Relaxed structures: Sc5In3N8

One point defect at a time was put into Sc5In3N8: N vacancy (site 1 of 4); N vacancy (site 3 of 4); In vacancy (site 3 of 3). The perfect cell has 32 atoms. Its lattice was held, and the atoms relaxed.

Sc5In3N8 (Pmmm), relaxed in r2SCAN+D3(BJ):
{"group": "Pmmm", "cell": {"a": 3.213, "b": 6.406, "c": 9.127}, "sites": [["In", "1b", 0.5, 0, 0], ["In", "1f", 0.5, 0.5, 0], ["In", "1h", 0.5, 0.5, 0.5], ["N", "2m", 0, 0.2485, 0], ["N", "2n", 0, 0.2411, 0.5], ["N", "2s", 0.5, 0, 0.2571], ["N", "2t", 0.5, 0.5, 0.2504], ["Sc", "1d", 0.5, 0, 0.5], ["Sc", "4u", 0, 0.2492, 0.2519]]}

A neutral N vacancy (site 1 of 4) in Sc5In3N8 (Pmmm), 32-atom cell, relaxed in r2SCAN:
{"group": "Fmm2", "cell": {"a": 6.449, "b": 18.327, "c": 12.86}, "sites": [["In", "8b", 0.25, 0.25, 0.2514], ["In", "8d", 0.2438, 0, 0.5036], ["In", "8d", 0.2452, 0, 0.7476], ["N", "4a", 0, 0, 0.1243], ["N", "4a", 0, 0, 0.3737], ["N", "4a", 0, 0, 0.8784], ["N", "8c", 0, 0.2499, 0.6206], ["N", "8c", 0, 0.2499, 0.8791], ["N", "16e", 0.2486, 0.1289, 0.5003], ["N", "16e", 0.2487, 0.1254, 0.7495], ["Sc", "8b", 0.25, 0.25, 0.4977], ["Sc", "8c", 0, 0.1248, 0.8756], ["Sc", "8c", 0, 0.1251, 0.3754], ["Sc", "8c", 0, 0.1259, 0.1244], ["Sc", "8c", 0, 0.1325, 0.6247]]}

A neutral N vacancy (site 1 of 4) in Sc5In3N8 (Pmmm), 32-atom cell, relaxed in PBEsol:
{"group": "Fmm2", "cell": {"a": 6.418, "b": 18.254, "c": 12.792}, "sites": [["In", "8b", 0.25, 0.25, 0.2514], ["In", "8d", 0.2428, 0, 0.504], ["In", "8d", 0.2444, 0, 0.7474], ["N", "4a", 0, 0, 0.1242], ["N", "4a", 0, 0, 0.3736], ["N", "4a", 0, 0, 0.8788], ["N", "8c", 0, 0.2499, 0.8797], ["N", "8c", 0, 0.25, 0.6198], ["N", "16e", 0.2485, 0.1294, 0.5003], ["N", "16e", 0.2486, 0.1253, 0.7495], ["Sc", "8b", 0.25, 0.25, 0.4976], ["Sc", "8c", 0, 0.1249, 0.8757], ["Sc", "8c", 0, 0.1252, 0.3755], ["Sc", "8c", 0, 0.1261, 0.1243], ["Sc", "8c", 0, 0.1328, 0.6247]]}

A neutral N vacancy (site 1 of 4) in Sc5In3N8 (Pmmm), 32-atom cell, relaxed in r2SCAN+D3(BJ):
{"group": "Fmm2", "cell": {"a": 6.426, "b": 18.254, "c": 12.813}, "sites": [["In", "8b", 0.25, 0.25, 0.2513], ["In", "8d", 0.2434, 0, 0.5037], ["In", "8d", 0.2449, 0, 0.7475], ["N", "4a", 0, 0, 0.1243], ["N", "4a", 0, 0, 0.3736], ["N", "4a", 0, 0, 0.8784], ["N", "8c", 0, 0.2499, 0.6206], ["N", "8c", 0, 0.2499, 0.8791], ["N", "16e", 0.2486, 0.1288, 0.5003], ["N", "16e", 0.2486, 0.1253, 0.7495], ["Sc", "8b", 0.25, 0.25, 0.4979], ["Sc", "8c", 0, 0.1248, 0.8756], ["Sc", "8c", 0, 0.125, 0.3754], ["Sc", "8c", 0, 0.1258, 0.1244], ["Sc", "8c", 0, 0.1321, 0.6247]]}

A neutral N vacancy (site 3 of 4) in Sc5In3N8 (Pmmm), 32-atom cell, relaxed in r2SCAN:
{"group": "Fmm2", "cell": {"a": 6.449, "b": 18.327, "c": 12.86}, "sites": [["In", "8b", 0.25, 0.25, 0.0021], ["In", "8b", 0.25, 0.25, 0.2499], ["In", "8d", 0.2399, 0, 0.4937], ["N", "4a", 0, 0, 0.1289], ["N", "4a", 0, 0, 0.6324], ["N", "4a", 0, 0, 0.8694], ["N", "8c", 0, 0.2495, 0.875], ["N", "8c", 0, 0.2497, 0.6268], ["N", "16e", 0.2474, 0.1207, 0.2521], ["N", "16e", 0.2476, 0.1249, 0.5004], ["Sc", "8c", 0, 0.1215, 0.1267], ["Sc", "8c", 0, 0.1226, 0.875], ["Sc", "8c", 0, 0.1256, 0.6255], ["Sc", "8c", 0, 0.1316, 0.3764], ["Sc", "8d", 0.239, 0, 0.7436]]}

A neutral N vacancy (site 3 of 4) in Sc5In3N8 (Pmmm), 32-atom cell, relaxed in PBEsol:
{"group": "Fmm2", "cell": {"a": 6.418, "b": 18.254, "c": 12.792}, "sites": [["In", "8b", 0.25, 0.25, 0.0021], ["In", "8b", 0.25, 0.25, 0.2499], ["In", "8d", 0.239, 0, 0.4933], ["N", "4a", 0, 0, 0.1294], ["N", "4a", 0, 0, 0.6331], ["N", "4a", 0, 0, 0.8686], ["N", "8c", 0, 0.2494, 0.8749], ["N", "8c", 0, 0.2497, 0.6268], ["N", "16e", 0.2472, 0.1203, 0.2522], ["N", "16e", 0.2475, 0.1248, 0.5004], ["Sc", "8c", 0, 0.1213, 0.1268], ["Sc", "8c", 0, 0.1224, 0.8749], ["Sc", "8c", 0, 0.1255, 0.6257], ["Sc", "8c", 0, 0.1318, 0.3764], ["Sc", "8d", 0.2392, 0, 0.7436]]}

A neutral N vacancy (site 3 of 4) in Sc5In3N8 (Pmmm), 32-atom cell, relaxed in r2SCAN+D3(BJ):
{"group": "Fmm2", "cell": {"a": 6.426, "b": 18.254, "c": 12.813}, "sites": [["In", "8b", 0.25, 0.25, 0.002], ["In", "8b", 0.25, 0.25, 0.25], ["In", "8d", 0.2397, 0, 0.4936], ["N", "4a", 0, 0, 0.1288], ["N", "4a", 0, 0, 0.6323], ["N", "4a", 0, 0, 0.8694], ["N", "8c", 0, 0.2495, 0.8751], ["N", "8c", 0, 0.2497, 0.6267], ["N", "16e", 0.2474, 0.1207, 0.2521], ["N", "16e", 0.2477, 0.1248, 0.5004], ["Sc", "8c", 0, 0.1215, 0.1266], ["Sc", "8c", 0, 0.1227, 0.875], ["Sc", "8c", 0, 0.1255, 0.6256], ["Sc", "8c", 0, 0.1314, 0.3764], ["Sc", "8d", 0.2395, 0, 0.7438]]}

A neutral In vacancy (site 3 of 3) in Sc5In3N8 (Pmmm), 32-atom cell, spin-polarized, relaxed in r2SCAN:
{"group": "Fmmm", "cell": {"a": 6.449, "b": 12.86, "c": 18.327}, "sites": [["In", "4a", 0, 0, 0], ["In", "8h", 0, 0.2394, 0.5], ["In", "8i", 0, 0, 0.2497], ["N", "8i", 0, 0, 0.1249], ["N", "8i", 0, 0, 0.3715], ["N", "16k", 0.25, 0.1299, 0.25], ["N", "16m", 0, 0.247, 0.3708], ["N", "16o", 0.2329, 0.1321, 0], ["Sc", "8c", 0, 0.25, 0.25], ["Sc", "32p", 0.2455, 0.1237, 0.3763]]}

A neutral In vacancy (site 3 of 3) in Sc5In3N8 (Pmmm), 32-atom cell, spin-polarized, relaxed in PBEsol (doubtful):
{"group": "Fmmm", "cell": {"a": 6.418, "b": 12.792, "c": 18.254}, "sites": [["In", "4a", 0, 0, 0], ["In", "8h", 0, 0.2392, 0.5], ["In", "8i", 0, 0, 0.2502], ["N", "8i", 0, 0, 0.1255], ["N", "8i", 0, 0, 0.3721], ["N", "16k", 0.25, 0.1307, 0.25], ["N", "16m", 0, 0.2469, 0.3702], ["N", "16o", 0.2311, 0.1324, 0], ["Sc", "8c", 0, 0.25, 0.25], ["Sc", "32p", 0.2456, 0.1238, 0.3763]]}

A neutral In vacancy (site 3 of 3) in Sc5In3N8 (Pmmm), 32-atom cell, spin-polarized, relaxed in r2SCAN+D3(BJ):
{"group": "Fmmm", "cell": {"a": 6.426, "b": 12.813, "c": 18.254}, "sites": [["In", "4a", 0, 0, 0], ["In", "8h", 0, 0.2394, 0.5], ["In", "8i", 0, 0, 0.2497], ["N", "8i", 0, 0, 0.125], ["N", "8i", 0, 0, 0.3719], ["N", "16k", 0.25, 0.1298, 0.25], ["N", "16m", 0, 0.2472, 0.3709], ["N", "16o", 0.2333, 0.1318, 0], ["Sc", "8c", 0, 0.25, 0.25], ["Sc", "32p", 0.2456, 0.1236, 0.3763]]}
